Relaxed structures: Pd

Films of Pd with (111) faces were cut to different thicknesses. Each has the bulk's composition, and bare surfaces. The in-plane lattice was held at the bulk's, and all atoms relaxed.

The (111) surface of Pd (Fm-3m), 8.9 Å film, relaxed in PBEsol (Quantum ESPRESSO):
4
Lattice="2.7441 0 0 -1.372 2.3764 0 0 0 19.7088" pbc="T T F"
Pd 0 1.584 6.491
Pd 1.372 0.792 8.741
Pd 0 0 10.968
Pd 0 1.584 13.217

The (111) surface of Pd (Fm-3m), 17.9 Å film, relaxed in PBEsol (Quantum ESPRESSO):
8
Lattice="2.7441 0 0 -1.372 2.3764 0 0 0 28.6539" pbc="T T F"
Pd 0 1.584 6.487
Pd 1.372 0.792 8.736
Pd 0 0 10.97
Pd 0 1.584 13.208
Pd 1.372 0.792 15.446
Pd 0 0 17.684
Pd 0 1.584 19.918
Pd 1.372 0.792 22.167
